PbCdHgSn2S5 (I4mm)

This crystal was modelled from PbCd2Sn2S5 (I4/mmm; itself made from PbSn4Te5 by substitution) by replacing 50% of the Cd by Hg in an ordered pattern.

Method
PBE: plane-wave DFT, gave the structure
PET-OMat-S: machine-learned potential, relaxed for itself
r2SCAN+rVV10: meta-GGA DFT, relaxed for itself

Computing times, on virtual CPUs of a shared Intel Xeon (Granite Rapids) server
Method | k-points | One run
PBE | 10×10×10 | 4.9 min on 2 CPUs
r2SCAN+rVV10 | 10×10×10 | 2.5 min on 2 CPUs
PET-OMat-S | n/a | under 1 s on 1 CPU
One run is the wall time to compute the 10-atom cell from scratch, at fixed geometry with those k-points, plus any analysis of its bands, orbitals and charges, which differs between methods.

A machine-learned potential finds that this structure, once disturbed, distorts and gains at least 16 meV per atom. The density of states is a broadened average over interpolated bands, and can be 20% or more from the value at the Fermi level itself. The formation energy's elemental references include the S8 molecule.

Structure
data_PbCdHgSn2S5
_symmetry_space_group_name_H-M 'I4mm'
_symmetry_Int_Tables_number 107
_cell_length_a 4.072
_cell_length_b 4.072
_cell_length_c 29.123
_cell_angle_alpha 90
_cell_angle_beta 90
_cell_angle_gamma 90
loop_
_atom_site_label
_atom_site_fract_x
_atom_site_fract_y
_atom_site_fract_z
S1 0 0 0.1101
S2 0 0 0.4906
S3 0 0 0.8983
S4 0 0 0.2935
S5 0 0 0.6987
Hg1 0 0 0.7984
Cd1 0 0 0.2035
Sn1 0 0 0.3972
Sn2 0 0 0.6089
Pb1 0 0 0.0008

Properties
Method | Formation energy (eV/atom) | Volume per atom (Å³) | Density of states within 0.4 eV of E_F (states/eV per atom)
PBE | −0.368 | 24.14 | 0.18
PET-OMat-S | −0.365 | 24.21 | n/a
r2SCAN+rVV10 | −0.524 | 23.18 | 0.16

It has no band gap in PBE.

Stability
At 0 K, PET-OMat-S finds it unstable, with imaginary vibration at the zone centre (down to 45i cm⁻¹).